Relaxed structures: TaAs2

Superlattices of TaAs2 and TaP2 were built with (100) interfaces. Each has n planes of As and then n of P, and n was varied. Each stands free: its atoms and lattice relaxed, so the two kinds of layer share one in-plane lattice. The two pure crystals are given unstrained, in the same structure.

TaP2 (I4/mmm), relaxed in PBE (VASP):
{"group": "I4/mmm", "cell": {"a": 3.275, "c": 8.061}, "sites": [["P", "4e", 0, 0, 0.3335], ["Ta", "2a", 0, 0, 0]]}
